Ti2VMo2N5 (R3m)

The starting structure is that of TiN (Fm-3m), with 2/5 of the Ti replaced by Mo and 1/5 of the Ti replaced by V in one ordered arrangement.

We optimised the atoms and lattice with plane-wave PBEsol, keeping the symmetry. For comparison we relaxed it with the machine-learned potential SevenNet-l3i5.

Computing times, on virtual CPUs of a shared Intel Xeon (Granite Rapids) server
Method | k-points | One run
PBEsol | 12×12×12 | 72 s on 4 CPUs
r2SCAN | 12×12×12 | 3.4 min on 1 CPU
HSEsol | 7×7×7 | 2.2 min on 6 CPUs
SevenNet-l3i5 | n/a | under 1 s on 1 CPU
One run is the wall time to compute the 10-atom cell from scratch, at fixed geometry with those k-points, plus any analysis of its bands, orbitals and charges, which differs between methods.

A machine-learned potential finds that this structure, once disturbed, distorts and gains at least 42 meV per atom. The density of states is a broadened average over interpolated bands, and can be 20% or more from the value at the Fermi level itself.

The crystal is trigonal, R3m (No. 160, hexagonal axes), with a = 2.954 Å, c = 37.048 Å. Its sites are N 3a (0, 0, 0.2971), 3a (0, 0, 0.8989), 3a (0, 0, 0.5029), 3a (0, 0, 0.0984), 3a (0, 0, 0.7024); Ti 3a (0, 0, 0.5968), 3a (0, 0, 0.4008); V 3a (0, 0, 0.2029); Mo 3a (0, 0, 0.0000), 3a (0, 0, 0.7999).

At 0 K, SevenNet-l3i5 finds it unstable, with imaginary vibration at the zone centre (down to 105i cm⁻¹).

Property | Method and value
Formation energy (eV/atom) | PBEsol gives −1.135, SevenNet-l3i5 gives −0.984
Volume per atom (Å³) | PBEsol gives 9.33, SevenNet-l3i5 gives 9.70
Density of states at E_F (states/eV per atom) | PBEsol gives 0.53

It has no band gap in PBEsol, and the states at the Fermi level are mainly Mo d, V d and Ti d.